Orthorhombic BaSrSnPbO6 from first principles

This crystal was modelled from Ba2TiPbO6 (Pm; itself made from BaTiO3 by substitution) by replacing 50% of the Ba by Sr in an ordered pattern, then replacing Ti by Sn.

We optimised the atoms and lattice with plane-wave PBE, keeping the symmetry. For comparison we relaxed it with the machine-learned potential SevenNet-0.

Computing times, on virtual CPUs of a shared Intel Xeon (Granite Rapids) server
Method | k-points | One run
PBE | 6×6×8 | 56 s on 1 CPU
r2SCAN | 6×6×8 | 97 s on 1 CPU
SevenNet-0 | n/a | under 1 s on 1 CPU
One run is the wall time to compute the 10-atom cell from scratch, at fixed geometry with those k-points, plus any analysis of its bands, orbitals and charges, which differs between methods.

A machine-learned potential finds that this structure, once disturbed, distorts and gains at least 36 meV per atom. The density of states is a broadened average over interpolated bands, and can be 20% or more from the value at the Fermi level itself.

data_BaSrSnPbO6
_symmetry_space_group_name_H-M 'Pmm2'
_symmetry_Int_Tables_number 25
_cell_length_a 5.974
_cell_length_b 5.988
_cell_length_c 4.246
_cell_angle_alpha 90
_cell_angle_beta 90
_cell_angle_gamma 90
loop_
_atom_site_label
_atom_site_fract_x
_atom_site_fract_y
_atom_site_fract_z
O1 0.2524 0.2602 0.4736
O2 0 0 0.998
O3 0.5 0.5 0.9917
Sn1 0.5 0.5 0.4997
Sr1 0 0.5 0.0512
Ba1 0.5 0 0.0047
Pb1 0 0 0.5025

Method | Formation energy (eV/atom) | Volume per atom (Å³) | Density of states at E_F (states/eV per atom)
PBE | −1.874 | 15.19 | 0.05
SevenNet-0 | −1.948 | 15.26 | n/a

It has no band gap in PBE.

At 0 K, SevenNet-0 finds it unstable, with imaginary vibration at the zone centre (down to 123i cm⁻¹). r2SCAN in a DFT program relaxes the crystal into a higher symmetry, or very nearly so.